Relaxed structures: Bi3SbSe3Te3

One point defect at a time was put into a sheet of Bi3SbSe3Te3: Se vacancy (next to 3 Bi); Te vacancy (next to 3 Bi). The perfect cell has 20 atoms. Its lattice was held, and the atoms relaxed.

A sheet of Bi3SbSe3Te3, relaxed in PBE (GPAW):
20
Lattice="-4.2689 7.375 0 -4.2689 -7.375 0 0 0 20.6588" pbc="T T F"
Te -6.403 1.252 6.491
Te -2.134 1.252 6.491
Se -4.269 -2.417 6.863
Se -4.269 4.958 6.863
Bi -4.269 -4.918 8.335
Bi -6.403 -1.176 8.346
Bi -2.134 -1.176 8.346
Bi -4.269 2.457 8.335
Se -4.269 -7.347 10.344
Se -4.269 0.028 10.344
Te -6.403 -3.654 10.385
Te -2.134 -3.654 10.385
Bi -6.403 1.185 12.236
Bi -2.134 1.185 12.236
Sb -4.269 -2.524 12.46
Sb -4.269 4.851 12.46
Se -4.269 -4.896 13.794
Se -4.269 2.479 13.794
Te -6.403 -1.317 14.162
Te -2.134 -1.317 14.162

A neutral Se vacancy (next to 3 Bi) in a sheet of Bi3SbSe3Te3, 20-atom cell, relaxed in PBE (GPAW):
19
Lattice="-4.2689 7.375 0 -4.2689 -7.375 0 0 0 20.6588" pbc="T T F"
Te -6.467 1.251 6.542
Te -2.071 1.251 6.542
Se -4.269 4.979 6.93
Bi -4.269 -4.531 8.157
Bi -4.269 2.436 8.26
Bi -6.444 -1.174 8.48
Bi -2.093 -1.174 8.48
Se -4.269 7.356 10.289
Se -4.269 -0.012 10.377
Te -6.411 3.664 10.365
Te -2.127 3.664 10.365
Bi -6.39 1.167 12.303
Bi -2.147 1.167 12.303
Sb -4.269 -2.55 12.381
Sb -4.269 4.864 12.38
Se -4.269 -4.909 13.789
Se -4.269 2.467 13.786
Te -6.402 -1.37 14.117
Te -2.136 -1.37 14.117

A neutral Te vacancy (next to 3 Bi) in a sheet of Bi3SbSe3Te3, 20-atom cell, relaxed in PBE (GPAW):
19
Lattice="-4.2689 7.375 0 -4.2689 -7.375 0 0 0 20.6588" pbc="T T F"
Te -2.134 1.292 6.535
Se -4.275 -2.446 6.917
Se -4.263 4.929 6.917
Bi -2.134 -1.187 8.272
Bi -4.141 -4.983 8.351
Bi -4.397 2.392 8.351
Bi -6.403 -1.125 8.459
Te -2.134 3.67 10.255
Te -2.134 -3.616 10.403
Se -8.504 0.027 10.359
Se -4.302 0.027 10.359
Bi -6.403 1.191 12.212
Bi -2.134 1.203 12.307
Sb -4.301 -2.514 12.426
Sb -4.237 4.861 12.426
Se -4.281 -4.876 13.779
Se -4.257 2.499 13.779
Te -6.403 -1.271 14.142
Te -2.134 -1.33 14.097
